Relaxed structures: Pt2SSe3

The amount of Sb in Pt2SSe3 was varied, by putting it in place of one Pt atom (next to 2 S and 4 Se) in cells of 24 and 12 atoms. In each cell the atoms and the lattice relaxed.

Pt2SSe3 (Pm), relaxed in LDA (SIESTA) (doubtful: it relaxed to a cell whose proportions differ from the given one's by over 8%):
{"group": "Pm", "cell": {"a": 4.847, "b": 3.693, "c": 6.398, "beta": 90.35}, "sites": [["Pt", "1a", 0.0028, 0, 0.4942], ["Pt", "1b", 0.0105, 0.5, 0.0058], ["S", "1a", 0.2444, 0, 0.1705], ["Se", "1a", 0.7423, 0, 0.833], ["Se", "1b", 0.2783, 0.5, 0.6653], ["Se", "1b", 0.7218, 0.5, 0.3312]]}

Sb substituting for Pt (next to 2 S and 4 Se) in Pt2SSe3 (Pm), 12.5% Sb, relaxed in r2SCAN+D3(BJ) (VASP):
24
Lattice="-5.3399 0 -6.3763 5.3765 0 -6.4056 5.3582 -7.3821 -0.0147" pbc="T T T"
Se 3.983 -5.537 -10.576
Pt 0.047 -0.008 -9.6
Se 1.476 -5.537 -8.677
Se 6.746 -5.537 -8.535
Se 1.364 -1.854 -8.534
Se 4.122 -7.378 -7.477
Se 4.122 -3.695 -7.477
Se -1.343 -3.579 -7.518
Se 4.015 -0.112 -7.533
Sb 0.104 -5.537 -6.365
Pt 5.401 -5.537 -6.381
Pt 5.403 -1.863 -6.377
Pt 0.045 -1.828 -6.363
S 6.567 -7.376 -5.323
S 6.566 -3.698 -5.323
S 1.325 -3.542 -5.235
S -4.033 -0.149 -5.221
Se 4.009 -5.537 -4.29
Se -1.33 -1.844 -4.252
Se 4.028 -1.847 -4.267
Pt 0.028 -3.683 -3.209
Pt 5.365 -3.691 -3.246
Pt 0.007 0 -3.231
Se 1.345 -1.837 -2.143

Sb substituting for Pt (next to 2 S and 4 Se) in Pt2SSe3 (Pm), 12.5% Sb, relaxed in rev-vdW-DF2 (VASP):
24
Lattice="-5.0835 0 -6.478 5.1124 0 -6.5028 5.098 -7.4972 -0.0124" pbc="T T T"
Se 3.727 -5.623 -10.736
Pt 0.044 -0.007 -9.748
Se 1.468 -5.623 -8.837
Se 6.483 -5.623 -8.662
Se 1.352 -1.886 -8.673
Se 3.763 -0.117 -7.65
Se 3.858 -7.49 -7.594
Se 3.858 -3.756 -7.594
Se -1.335 -3.631 -7.638
Sb 0.126 -5.623 -6.462
Pt 5.134 -5.623 -6.477
Pt 0.041 -1.85 -6.458
Pt 5.138 -1.898 -6.47
S 6.291 -7.488 -5.404
S 6.291 -3.758 -5.404
S 1.323 -3.568 -5.301
S -3.775 -0.18 -5.289
Se 3.735 -5.623 -4.354
Se -1.336 -1.878 -4.31
Se 3.761 -1.871 -4.322
Pt 5.097 -7.496 -3.302
Pt 0.029 -3.741 -3.258
Pt 5.097 -3.75 -3.302
Se 1.338 -1.862 -2.183

Sb substituting for Pt (next to 2 S and 4 Se) in Pt2SSe3 (Pm), 12.5% Sb, relaxed in LDA (SIESTA) (doubtful: it relaxed to a cell whose proportions differ from the given one's by over 8%):
24
Lattice="-4.9284 0 -6.4131 4.9764 0 -6.4544 4.9524 -7.4334 -0.0207" pbc="T T T"
Se 3.613 -5.575 -10.666
Pt 0.068 -0.008 -9.671
Se 1.464 -5.575 -8.769
Se 6.365 -5.575 -8.594
Se 1.373 -1.878 -8.6
Se -1.312 -3.607 -7.561
Se 3.64 -0.11 -7.581
Se 3.722 -7.425 -7.536
Se 3.722 -3.725 -7.536
Sb 0.153 -5.575 -6.408
Pt 5.013 -5.575 -6.419
Pt 5.018 -1.885 -6.41
Pt 0.066 -1.831 -6.389
S 6.137 -7.422 -5.359
S 6.137 -3.728 -5.359
S 1.319 -3.52 -5.243
S -3.634 -0.196 -5.222
Se 3.575 -5.575 -4.334
Se -1.35 -1.869 -4.277
Se 3.603 -1.848 -4.298
Pt 4.949 -7.432 -3.294
Pt 4.949 -3.718 -3.294
Pt 0.044 -3.709 -3.237
Se 1.349 -1.839 -2.167

Sb substituting for Pt (next to 2 S and 4 Se) in Pt2SSe3 (Pm), 25% Sb, relaxed in r2SCAN+D3(BJ) (VASP):
12
Lattice="-5.4896 -3.7034 0.0121 5.4896 -3.7034 -0.0121 -0.0163 -3.7034 6.3961" pbc="T T T"
Sb 0.071 -5.555 0.028
Pt 0.027 -1.852 0.032
S -4.184 -3.843 1.167
S 1.306 -3.563 1.155
Se 4.112 -5.555 2.125
Se -1.422 -5.555 2.238
Pt -0.002 -7.412 3.173
Pt -0.002 -3.698 3.173
Se -4.055 -5.555 4.115
Se 1.352 -5.555 4.253
Se 4.103 -7.522 5.254
Se -1.387 -7.292 5.266

Sb substituting for Pt (next to 2 S and 4 Se) in Pt2SSe3 (Pm), 25% Sb, relaxed in rev-vdW-DF2 (VASP):
12
Lattice="-5.1916 -3.7717 0.0183 5.1916 -3.7717 -0.0183 -0.0223 -3.7717 6.5124" pbc="T T T"
Sb 0.08 -5.657 0.032
Pt 0.028 -1.886 0.035
S -3.894 -3.931 1.204
S 1.297 -3.613 1.186
Se 3.815 -5.657 2.168
Se -1.43 -5.657 2.285
Pt -0.007 -7.548 3.227
Pt -0.007 -3.767 3.227
Se -3.761 -5.658 4.187
Se 1.339 -5.657 4.316
Se 3.81 -7.664 5.339
Se -1.382 -7.423 5.357

Sb substituting for Pt (next to 2 S and 4 Se) in Pt2SSe3 (Pm), 25% Sb, relaxed in LDA (SIESTA) (doubtful: it relaxed to a cell whose proportions differ from the given one's by over 8%):
12
Lattice="-5.0517 -3.7438 0.0292 5.0517 -3.7438 -0.0292 -0.0347 -3.7438 6.4648" pbc="T T T"
Sb 0.088 -5.616 0.03
Pt 0.047 -1.872 0.047
S -3.773 -3.914 1.219
S 1.279 -3.574 1.19
Se 3.651 -5.616 2.138
Se -1.432 -5.616 2.254
Pt -0.013 -7.494 3.192
Pt -0.013 -3.737 3.192
Se -3.64 -5.616 4.17
Se 1.342 -5.616 4.274
Se 3.671 -7.603 5.294
Se -1.381 -7.372 5.323
